Crystal record: FeCoNi (P2/m)

The starting structure is that of Ni (Fm-3m), with 1/3 of the Ni replaced by Fe and 1/3 of the Ni replaced by Co in one ordered arrangement.

Method
We optimised the atoms and lattice with plane-wave PBE in VASP, keeping the symmetry. For comparison we relaxed it with the machine-learned potential SevenNet-l3i5.

Computing times, on virtual CPUs of a shared server
Method | k-points | One run
PBE (VASP) | 8×14×6 | 2.2 min on 8 CPUs
SevenNet-l3i5 | n/a | under 1 s on 1 CPU
One run is the wall time to compute the 6-atom cell from scratch, at fixed geometry with those k-points, plus any analysis of its bands, orbitals and charges, which differs between methods.

The density of states is a broadened average over interpolated bands, and can be 20% or more from the value at the Fermi level itself. The spins were started parallel, and another order may lie lower.

Structure
The crystal is monoclinic (P2/m). Its primitive cell in extended XYZ format, in Å:
6
Lattice="4.3587 0 0.0021 0 2.5037 0 0.0029 0 6.1415" pbc="T T T"
Fe 2.935 0 4.116
Fe 1.426 0 2.028
Co 0 0 0
Co 2.179 1.252 0.001
Ni 0.743 1.252 4.101
Ni 3.619 1.252 2.043

Properties
Property | PBE | SevenNet-l3i5
Formation energy (eV/atom) | −0.029 | −0.037
Spin moment per atom (μB) | 1.64 | n/a
Volume per atom (Å³) | 11.17 | 11.34
Bulk modulus (GPa) | n/a | 159
Density of states at E_F (states/eV per atom) | 0.82 | n/a

It has no band gap in PBE, and the states at the Fermi level are mainly Co d, Fe d and Ni d.

Experiment
A sample of this composition has been made, with a cell that fits Fm-3m (quoted by Kitagawa, 2022).

Stability
At 0 K, SevenNet-l3i5 finds no imaginary vibration in a supercell of 48 atoms.